Relaxed structures: Nb2Au3

Films of Nb2Au3 with (110) faces were cut to different thicknesses. Each has the bulk's composition, and bare surfaces. Indices refer to the conventional cell of the ordered crystal (I4/mmm). On the cubic axes of the simpler crystal in which Nb and Au aren't told apart, (110) is of the type {100}. The in-plane lattice was held at the bulk's, and all atoms relaxed.

The (110) surface of Nb2Au3 (I4/mmm), 4.1 Å film, relaxed in PBEsol:
10
Lattice="10.4873 0 0 -0.7864 3.9846 0 0 0 15.0308" pbc="T T F"
Au 6.068 1.198 6.462
Au 3.633 2.787 6.462
Nb 2.053 0.405 6.631
Au -0.393 1.992 6.59
Nb 7.648 3.579 6.631
Au 0 0 8.441
Nb 8.041 1.587 8.4
Nb 1.66 2.398 8.4
Au 4.026 0.795 8.569
Au 5.675 3.19 8.569

The (110) surface of Nb2Au3 (I4/mmm), 4.1 Å film, relaxed in r2SCAN:
10
Lattice="10.5541 -0.0079 0 -0.7945 4.0252 0 0 0 15.0308" pbc="T T F"
Au 6.119 1.208 6.433
Au 3.641 2.81 6.433
Nb 2.055 0.406 6.63
Au -0.397 2.013 6.573
Nb 7.705 3.612 6.63
Nb 8.102 1.599 8.401
Nb 1.657 2.418 8.401
Au 0 0 8.458
Au 4.038 0.797 8.598
Au 5.721 3.22 8.598

The (110) surface of Nb2Au3 (I4/mmm), 6.1 Å film, relaxed in PBEsol:
15
Lattice="10.4873 0 0 -0.7864 3.9846 0 0 0 17.0616" pbc="T T F"
Au 6.108 1.206 6.459
Au 3.593 2.779 6.459
Au -0.393 1.992 6.573
Nb 2.044 0.403 6.673
Nb 7.657 3.581 6.673
Au 0 0 8.531
Au 4.053 0.8 8.531
Nb 8.042 1.587 8.531
Nb 1.659 2.397 8.531
Au 5.648 3.185 8.531
Nb 2.044 0.403 10.388
Nb 7.657 3.581 10.388
Au -0.393 1.992 10.489
Au 6.108 1.206 10.602
Au 3.593 2.779 10.602

The (110) surface of Nb2Au3 (I4/mmm), 6.1 Å film, relaxed in r2SCAN:
15
Lattice="10.5541 -0.0079 0 -0.7945 4.0252 0 0 0 17.0616" pbc="T T F"
Au 6.166 1.217 6.423
Au 3.593 2.8 6.423
Au -0.397 2.013 6.554
Nb 2.051 0.405 6.675
Nb 7.708 3.612 6.675
Au 0 0 8.531
Au 4.086 0.807 8.531
Nb 8.096 1.598 8.531
Nb 1.663 2.419 8.531
Au 5.673 3.211 8.531
Nb 2.051 0.405 10.386
Nb 7.708 3.612 10.386
Au -0.397 2.013 10.507
Au 6.166 1.217 10.639
Au 3.593 2.8 10.639

The (110) surface of Nb2Au3 (I4/mmm), 8.1 Å film, relaxed in PBEsol:
20
Lattice="10.4873 0 0 -0.7864 3.9846 0 0 0 19.0923" pbc="T T F"
Au 6.105 1.205 6.465
Au 3.596 2.78 6.465
Nb 2.017 0.398 6.615
Au -0.393 1.992 6.597
Nb 7.684 3.586 6.615
Au 4.01 0.791 8.541
Nb 8.046 1.588 8.498
Nb 1.655 2.397 8.498
Au 5.691 3.193 8.541
Au 0 0 8.571
Au -0.393 1.992 10.521
Nb 2.049 0.404 10.594
Au 6.084 1.201 10.552
Au 3.616 2.784 10.552
Nb 7.652 3.58 10.594
Au 0 0 12.496
Nb 8.077 1.594 12.477
Nb 1.624 2.39 12.477
Au 3.989 0.787 12.627
Au 5.712 3.197 12.627

The (110) surface of Nb2Au3 (I4/mmm), 8.1 Å film, relaxed in r2SCAN:
20
Lattice="10.5541 -0.0079 0 -0.7945 4.0252 0 0 0 19.0923" pbc="T T F"
Au 6.16 1.216 6.411
Au 3.599 2.801 6.411
Nb 2.015 0.398 6.591
Au -0.397 2.013 6.561
Nb 7.745 3.62 6.591
Au 4.033 0.796 8.533
Nb 8.099 1.599 8.473
Nb 1.661 2.419 8.473
Au 5.727 3.221 8.533
Au 0 0 8.574
Au -0.397 2.013 10.518
Nb 2.058 0.406 10.619
Au 6.124 1.209 10.559
Au 3.635 2.809 10.559
Nb 7.702 3.611 10.619
Au 0 0 12.531
Nb 8.142 1.607 12.501
Nb 1.617 2.41 12.501
Au 3.996 0.789 12.682
Au 5.763 3.229 12.682
